Relaxed structures: Pb2SnTi3O9

In Pb2SnTi3O9, every Ti atom was replaced by Zr, Nb or Hf. Each began in the structure of Pb2SnTi3O9, and the atoms and the lattice relaxed within its symmetry.

Pb2SnTi3O9 (P-3m1), unstable to distortion according to a learned potential, relaxed in PBEsol:
{"group": "P-3m1", "cell": {"a": 5.534, "c": 6.777}, "sites": [["O", "3f", 0, 0.5, 0.5], ["O", "6i", 0.1661, 0.3322, 0.8321], ["Pb", "2d", "1/3", "2/3", 0.1704], ["Sn", "1b", 0, 0, 0.5], ["Ti", "1a", 0, 0, 0], ["Ti", "2d", "1/3", "2/3", 0.6675]]}

Pb2SnTi3O9 (P-3m1), unstable to distortion according to a learned potential, relaxed in r2SCAN+rVV10:
{"group": "P-3m1", "cell": {"a": 5.541, "c": 6.786}, "sites": [["O", "3f", 0, 0.5, 0.5], ["O", "6i", 0.1661, 0.3323, 0.8322], ["Pb", "2d", "1/3", "2/3", 0.1701], ["Sn", "1b", 0, 0, 0.5], ["Ti", "1a", 0, 0, 0], ["Ti", "2d", "1/3", "2/3", 0.6674]]}

Pb2SnZr3O9 (P-3m1), unstable to distortion according to a learned potential, relaxed in PBEsol:
{"group": "P-3m1", "cell": {"a": 5.858, "c": 7.209}, "sites": [["O", "3f", 0, 0.5, 0.5], ["O", "6i", 0.1617, 0.3233, 0.8243], ["Pb", "2d", "1/3", "2/3", 0.2222], ["Sn", "1b", 0, 0, 0.5], ["Zr", "1a", 0, 0, 0], ["Zr", "2d", "1/3", "2/3", 0.6836]]}

Pb2SnZr3O9 (P-3m1), unstable to distortion according to a learned potential, relaxed in r2SCAN+rVV10:
{"group": "P-3m1", "cell": {"a": 5.871, "c": 7.21}, "sites": [["O", "3f", 0, 0.5, 0.5], ["O", "6i", 0.162, 0.3239, 0.8247], ["Pb", "2d", "1/3", "2/3", 0.2191], ["Sn", "1b", 0, 0, 0.5], ["Zr", "1a", 0, 0, 0], ["Zr", "2d", "1/3", "2/3", 0.6828]]}

Pb2SnNb3O9 (P-3m1), unstable to distortion according to a learned potential, relaxed in r2SCAN+rVV10:
{"group": "P-3m1", "cell": {"a": 5.729, "c": 6.976}, "sites": [["Nb", "1a", 0, 0, 0], ["Nb", "2d", "1/3", "2/3", 0.6665], ["O", "3f", 0, 0.5, 0.5], ["O", "6i", 0.1666, 0.3332, 0.8332], ["Pb", "2d", "1/3", "2/3", 0.1687], ["Sn", "1b", 0, 0, 0.5]]}

Pb2SnHf3O9 (P-3m1), unstable to distortion according to a learned potential, relaxed in PBEsol:
{"group": "P-3m1", "cell": {"a": 5.822, "c": 7.147}, "sites": [["Hf", "1a", 0, 0, 0], ["Hf", "2d", "1/3", "2/3", 0.6766], ["O", "3f", 0, 0.5, 0.5], ["O", "6i", 0.1636, 0.3272, 0.8277], ["Pb", "2d", "1/3", "2/3", 0.2021], ["Sn", "1b", 0, 0, 0.5]]}

Pb2SnHf3O9 (P-3m1), unstable to distortion according to a learned potential, relaxed in r2SCAN+rVV10:
{"group": "P-3m1", "cell": {"a": 5.824, "c": 7.138}, "sites": [["Hf", "1a", 0, 0, 0], ["Hf", "2d", "1/3", "2/3", 0.6735], ["O", "3f", 0, 0.5, 0.5], ["O", "6i", 0.1645, 0.3289, 0.8292], ["Pb", "2d", "1/3", "2/3", 0.1919], ["Sn", "1b", 0, 0, 0.5]]}

Pb2SnZr3O9 (P-3m1), held on the lattice of Pb2SnTi3O9, relaxed in r2SCAN:
{"group": "P-3m1", "cell": {"a": 5.556, "c": 6.804}, "sites": [["O", "3f", 0, 0.5, 0.5], ["O", "6i", 0.1657, 0.3315, 0.8315], ["Pb", "2d", "1/3", "2/3", 0.1707], ["Sn", "1b", 0, 0, 0.5], ["Zr", "1a", 0, 0, 0], ["Zr", "2d", "1/3", "2/3", 0.6675]]}

Pb2SnZr3O9 (P-3m1), held on the lattice of Pb2SnTi3O9, relaxed in PBEsol:
{"group": "P-3m1", "cell": {"a": 5.534, "c": 6.777}, "sites": [["O", "3f", 0, 0.5, 0.5], ["O", "6i", 0.1656, 0.3311, 0.8312], ["Pb", "2d", "1/3", "2/3", 0.171], ["Sn", "1b", 0, 0, 0.5], ["Zr", "1a", 0, 0, 0], ["Zr", "2d", "1/3", "2/3", 0.6676]]}

Pb2SnZr3O9 (P-3m1), held on the lattice of Pb2SnTi3O9, relaxed in r2SCAN+rVV10:
{"group": "P-3m1", "cell": {"a": 5.541, "c": 6.786}, "sites": [["O", "3f", 0, 0.5, 0.5], ["O", "6i", 0.1658, 0.3315, 0.8316], ["Pb", "2d", "1/3", "2/3", 0.1703], ["Sn", "1b", 0, 0, 0.5], ["Zr", "1a", 0, 0, 0], ["Zr", "2d", "1/3", "2/3", 0.6674]]}
